Relaxed structures: TiPt3Ag2

In TiPt3Ag2, a fraction x of the Ag atoms was replaced by Cu. Every composition used one cell of 12 atoms with 4 of these sites, and the atoms and the lattice relaxed.

TiPt3Ag2 (P2/m), relaxed in r2SCAN:
{"group": "P2/m", "cell": {"a": 4.089, "b": 3.778, "c": 6.448, "beta": 108.44}, "sites": [["Ag", "2m", 0.3323, 0, 0.6641], ["Pt", "1e", 0.5, 0.5, 0], ["Pt", "2n", 0.1566, 0.5, 0.3139], ["Ti", "1a", 0, 0, 0]]}

TiPt3Ag2 (P2/m), relaxed in PBEsol:
{"group": "P2/m", "cell": {"a": 4.007, "b": 3.813, "c": 6.352, "beta": 108.37}, "sites": [["Ag", "2m", 0.3339, 0, 0.6675], ["Pt", "1e", 0.5, 0.5, 0], ["Pt", "2n", 0.1594, 0.5, 0.3193], ["Ti", "1a", 0, 0, 0]]}

TiPt3Ag2 (P2/m), relaxed in r2SCAN+SOC:
{"group": "P2/m", "cell": {"a": 4.07, "b": 3.798, "c": 6.424, "beta": 108.45}, "sites": [["Ag", "2m", 0.3326, 0, 0.6646], ["Pt", "1e", 0.5, 0.5, 0], ["Pt", "2n", 0.1573, 0.5, 0.3152], ["Ti", "1a", 0, 0, 0]]}

TiPt3Ag2 (P2/m), relaxed in HSE06:
{"group": "P2/m", "cell": {"a": 4.135, "b": 3.715, "c": 6.494, "beta": 108.5}, "sites": [["Ag", "2m", 0.3312, 0, 0.6617], ["Pt", "1e", 0.5, 0.5, 0], ["Pt", "2n", 0.1537, 0.5, 0.3084], ["Ti", "1a", 0, 0, 0]]}

Ti2Pt6CuAg3 (Cm), relaxed in PBEsol:
{"group": "Cm", "cell": {"a": 7.956, "b": 7.571, "c": 6.285, "beta": 108.39}, "sites": [["Ag", "2a", 0.1682, 0.5, 0.6708], ["Ag", "2a", 0.3314, 0.5, 0.3281], ["Ag", "2a", 0.3345, 0, 0.3392], ["Cu", "2a", 0.1674, 0, 0.6708], ["Pt", "4b", 0.0811, 0.2457, 0.3252], ["Pt", "4b", 0.2492, 0.2409, 0.9957], ["Pt", "4b", 0.4198, 0.2509, 0.6776], ["Ti", "2a", 0.0035, 0, 0.9969], ["Ti", "2a", 0.4948, 0, 0.997]]}

Ti2Pt6CuAg3 (Cm), relaxed in r2SCAN+SOC:
{"group": "Cm", "cell": {"a": 8.055, "b": 7.564, "c": 6.34, "beta": 108.43}, "sites": [["Ag", "2a", 0.1679, 0.5, 0.669], ["Ag", "2a", 0.3315, 0.5, 0.3297], ["Ag", "2a", 0.3352, 0, 0.3418], ["Cu", "2a", 0.1669, 0, 0.6692], ["Pt", "4b", 0.0804, 0.2452, 0.3231], ["Pt", "4b", 0.2491, 0.2401, 0.9953], ["Pt", "4b", 0.4205, 0.251, 0.6798], ["Ti", "2a", 0.0036, 0, 0.9969], ["Ti", "2a", 0.4946, 0, 0.997]]}

Ti2Pt6CuAg3 (Cm), relaxed in HSE06:
{"group": "Cm", "cell": {"a": 8.163, "b": 7.428, "c": 6.395, "beta": 108.52}, "sites": [["Ag", "2a", 0.1676, 0.5, 0.6676], ["Ag", "2a", 0.332, 0.5, 0.3314], ["Ag", "2a", 0.3356, 0, 0.3439], ["Cu", "2a", 0.1661, 0, 0.6652], ["Pt", "4b", 0.079, 0.2459, 0.3177], ["Pt", "4b", 0.2492, 0.2389, 0.9953], ["Pt", "4b", 0.4219, 0.251, 0.6849], ["Ti", "2a", 0.0033, 0, 0.9982], ["Ti", "2a", 0.4954, 0, 0.9979]]}

TiPt3CuAg (Pm), relaxed in r2SCAN:
{"group": "Pm", "cell": {"a": 3.999, "b": 3.724, "c": 6.309, "beta": 108.46}, "sites": [["Ag", "1a", 0.3319, 0, 0.6637], ["Cu", "1a", 0.6641, 0, 0.3282], ["Pt", "1b", 0.1612, 0.5, 0.3226], ["Pt", "1b", 0.5046, 0.5, 0.0093], ["Pt", "1b", 0.8353, 0.5, 0.6705], ["Ti", "1a", 0.0028, 0, 0.0056]]}

TiPt3CuAg (Pm), relaxed in PBEsol:
{"group": "Pm", "cell": {"a": 3.947, "b": 3.735, "c": 6.247, "beta": 108.4}, "sites": [["Ag", "1a", 0.3326, 0, 0.6651], ["Cu", "1a", 0.6635, 0, 0.3271], ["Pt", "1b", 0.1621, 0.5, 0.3244], ["Pt", "1b", 0.5041, 0.5, 0.0082], ["Pt", "1b", 0.8346, 0.5, 0.6691], ["Ti", "1a", 0.003, 0, 0.0059]]}

TiPt3CuAg (Pm), relaxed in r2SCAN+SOC:
{"group": "Pm", "cell": {"a": 3.986, "b": 3.737, "c": 6.295, "beta": 108.44}, "sites": [["Ag", "1a", 0.332, 0, 0.6635], ["Cu", "1a", 0.6639, 0, 0.3282], ["Pt", "1b", 0.1614, 0.5, 0.3232], ["Pt", "1b", 0.5045, 0.5, 0.0089], ["Pt", "1b", 0.8353, 0.5, 0.6702], ["Ti", "1a", 0.003, 0, 0.006]]}

TiPt3CuAg (Pm), relaxed in HSE06:
{"group": "Pm", "cell": {"a": 4.026, "b": 3.689, "c": 6.331, "beta": 108.52}, "sites": [["Ag", "1a", 0.3313, 0, 0.6625], ["Cu", "1a", 0.6653, 0, 0.3306], ["Pt", "1b", 0.1596, 0.5, 0.3195], ["Pt", "1b", 0.5043, 0.5, 0.0087], ["Pt", "1b", 0.8372, 0.5, 0.6742], ["Ti", "1a", 0.0023, 0, 0.0044]]}

Ti2Pt6Cu3Ag (Cm), relaxed in PBEsol:
{"group": "Cm", "cell": {"a": 7.855, "b": 7.352, "c": 6.205, "beta": 108.43}, "sites": [["Ag", "2a", 0.3337, 0.5, 0.3357], ["Cu", "2a", 0.1664, 0, 0.6675], ["Cu", "2a", 0.1696, 0.5, 0.6741], ["Cu", "2a", 0.3323, 0, 0.3299], ["Pt", "4b", 0.083, 0.2498, 0.3324], ["Pt", "4b", 0.2489, 0.2424, 0.996], ["Pt", "4b", 0.4179, 0.2418, 0.6708], ["Ti", "2a", 0.4989, 0, 0.9994], ["Ti", "2a", 0.4998, 0.5, 0.9951]]}

Ti2Pt6Cu3Ag (Cm), relaxed in r2SCAN+SOC:
{"group": "Cm", "cell": {"a": 7.918, "b": 7.367, "c": 6.243, "beta": 108.47}, "sites": [["Ag", "2a", 0.334, 0.5, 0.3372], ["Cu", "2a", 0.1662, 0, 0.666], ["Cu", "2a", 0.1691, 0.5, 0.6732], ["Cu", "2a", 0.3328, 0, 0.3313], ["Pt", "4b", 0.0829, 0.2497, 0.3318], ["Pt", "4b", 0.2488, 0.2418, 0.9957], ["Pt", "4b", 0.418, 0.2415, 0.6715], ["Ti", "2a", 0.4991, 0, 0.9994], ["Ti", "2a", 0.4996, 0.5, 0.9949]]}

Ti2Pt6Cu3Ag (Cm), relaxed in HSE06:
{"group": "Cm", "cell": {"a": 7.978, "b": 7.297, "c": 6.273, "beta": 108.51}, "sites": [["Ag", "2a", 0.3337, 0.5, 0.3368], ["Cu", "2a", 0.1656, 0, 0.6644], ["Cu", "2a", 0.1691, 0.5, 0.6718], ["Cu", "2a", 0.3333, 0, 0.3333], ["Pt", "4b", 0.082, 0.2496, 0.3287], ["Pt", "4b", 0.2488, 0.2412, 0.9959], ["Pt", "4b", 0.4188, 0.2423, 0.6745], ["Ti", "2a", 0.4995, 0, 0.9994], ["Ti", "2a", 0.4996, 0.5, 0.9961]]}

TiPt3Cu2 (P2/m), relaxed in r2SCAN:
{"group": "P2/m", "cell": {"a": 3.934, "b": 3.609, "c": 6.222, "beta": 108.42}, "sites": [["Cu", "2m", 0.3339, 0, 0.6679], ["Pt", "1e", 0.5, 0.5, 0], ["Pt", "2n", 0.1666, 0.5, 0.3332], ["Ti", "1a", 0, 0, 0]]}

TiPt3Cu2 (P2/m), relaxed in PBEsol:
{"group": "P2/m", "cell": {"a": 3.898, "b": 3.608, "c": 6.178, "beta": 108.38}, "sites": [["Cu", "2m", 0.3344, 0, 0.6688], ["Pt", "1e", 0.5, 0.5, 0], ["Pt", "2n", 0.1668, 0.5, 0.3336], ["Ti", "1a", 0, 0, 0]]}

TiPt3Cu2 (P2/m), relaxed in r2SCAN+SOC:
{"group": "P2/m", "cell": {"a": 3.923, "b": 3.618, "c": 6.21, "beta": 108.39}, "sites": [["Cu", "2m", 0.3339, 0, 0.6675], ["Pt", "1e", 0.5, 0.5, 0], ["Pt", "2n", 0.1667, 0.5, 0.3334], ["Ti", "1a", 0, 0, 0]]}

TiPt3Cu2 (P2/m), relaxed in HSE06:
{"group": "P2/m", "cell": {"a": 3.948, "b": 3.593, "c": 6.236, "beta": 108.44}, "sites": [["Cu", "2m", 0.3333, 0, 0.6668], ["Pt", "1e", 0.5, 0.5, 0], ["Pt", "2n", 0.1654, 0.5, 0.3308], ["Ti", "1a", 0, 0, 0]]}
